Computed properties of Ga6SbPS4 (C2/m)

Ga6SbPS4 was derived from Ga6SbPTe4 (C2/m; itself made from In3SbTe2 by substitution) by replacing Te by S.

Method
The geometry is from PBE (VASP, 450 eV cutoff) under symmetry constraints. Values from the machine-learned potential PET-MAD-S 1.6 follow a separate relaxation.

Computing times, on virtual CPUs of a shared server
Method | k-points | One run
PBE (VASP) | 9×9×3 | 2.9 min on 6 CPUs
PET-MAD-S 1.6 | n/a | under 1 s on 1 CPU
One run is the wall time to compute the 12-atom cell from scratch, at fixed geometry with those k-points, plus any analysis of its bands, orbitals and charges, which differs between methods.

The density of states is a broadened average over interpolated bands, and can be 20% or more from the value at the Fermi level itself. The formation energy's elemental references include orthorhombic P and the S8 molecule.

Structure
Monoclinic, C2/m (No. 12), with a = 12.783 Å, b = 3.709 Å, c = 10.777 Å, β = 113.9°
P 2c (0, 0, 1/2)
Ga 4i (0.0218, 0, 0.2739), 4i (0.3480, 0, 0.4170), 4i (0.6853, 0, 0.1114)
Sb 2a (0, 0, 0)
S 4i (0.3223, 0, 0.6574), 4i (0.3233, 0, 0.1682)

Properties
Method | Formation energy (eV/atom) | Volume per atom (Å³) | Bulk modulus (GPa) | Density of states within 0.4 eV of E_F (states/eV per atom)
PBE | −0.282 | 19.46 | n/a | 0.28
PET-MAD-S 1.6 | −0.353 | 18.70 | 55 | n/a

It has no band gap in PBE. Local-orbital PBE in the program CP2K has no result, as its relaxation didn't settle in 14 steps.

Stability
At 0 K, PET-MAD-S 1.6 finds it unstable, with imaginary vibration at the zone centre (down to 37i cm⁻¹).